Relaxed structures: Ge2BiSbTe5

In Ge2BiSbTe5, one Te atom in 20 (site 4 of 5) was replaced by P or As. All runs used one cell of 36 atoms, in which the atoms and the lattice relaxed.

P substituting for Te (site 4 of 5) in Ge2BiSbTe5 (Cm), 1 in 20, relaxed in PBEsol:
36
Lattice="6.6943 6.0109 6.6674 6.6943 -6.0109 6.6674 6.7769 -6.0109 -6.7674" pbc="T T T"
Sb 8.159 -3.012 -2.874
Te 8.163 -6.011 -2.757
Te 10.807 -8.777 -1.172
Te 10.807 -3.245 -1.172
Ge 13.353 -9.015 -0.046
Te 6.824 -2.975 -0.037
Ge 13.353 -3.007 -0.046
Te 9.45 -6.011 1.179
Ge 9.226 -2.649 1.232
Ge 2.408 0 1.285
P 9.334 0 1.334
Te 12.171 -9.018 2.517
Te 12.171 -3.004 2.517
Te 5.417 0 2.452
Bi 11.842 0 2.611
Bi 12.085 -6.011 2.734
Bi 5.379 -3.011 2.934
Sb 8.15 0 3.601
Sb 8.161 -6.011 3.7
Sb 14.854 -2.999 3.793
Te 15.016 -6.011 3.987
Te 8.243 -2.989 4.046
Te 8.243 2.989 4.046
Te 10.793 -6.011 5.468
Te 10.759 0 5.454
Ge 13.303 0 6.507
Te 6.697 -6.011 6.631
Ge 13.349 -6.011 6.555
Te 13.518 -3.036 6.631
Te 6.788 0 6.671
Ge 15.92 -3.362 7.899
Te 9.395 -3.011 7.944
Te 9.395 3.011 7.944
Ge 9.181 0 7.953
Te 12.158 0 9.153
Bi 12.073 -3 9.602

As substituting for Te (site 4 of 5) in Ge2BiSbTe5 (Cm), 1 in 20, relaxed in PBEsol:
36
Lattice="6.7105 6.0133 6.6708 6.7105 -6.0133 6.6708 6.7941 -6.0133 -6.7717" pbc="T T T"
Sb 8.177 -3.015 -2.881
Te 8.225 -6.013 -2.739
Te 10.841 -8.785 -1.184
Te 10.841 -3.242 -1.184
Ge 13.375 -9.021 -0.046
Te 6.829 -2.992 -0.04
Ge 13.375 -3.006 -0.046
Te 9.469 -6.013 1.195
Ge 9.229 -2.78 1.248
As 9.396 0 1.233
Ge 2.426 0 1.293
Te 12.203 -9.022 2.518
Te 12.203 -3.004 2.518
Te 5.437 0 2.452
Bi 11.909 0 2.647
Bi 12.133 -6.013 2.734
Bi 5.381 -3.011 2.929
Sb 8.175 0 3.594
Sb 8.17 -6.013 3.732
Sb 14.888 -2.998 3.79
Te 15.049 -6.013 3.988
Te 8.254 -2.993 4.043
Te 8.254 2.993 4.043
Te 10.814 -6.013 5.466
Te 10.777 0 5.459
Ge 13.321 0 6.509
Te 6.727 -6.013 6.649
Ge 13.366 -6.013 6.561
Te 13.54 -3.022 6.63
Te 6.812 0 6.681
Ge 15.939 -3.233 7.918
Te 9.415 -3.012 7.948
Te 9.415 3.012 7.948
Ge 9.202 0 7.968
Te 12.189 0 9.155
Bi 12.092 -3.002 9.6
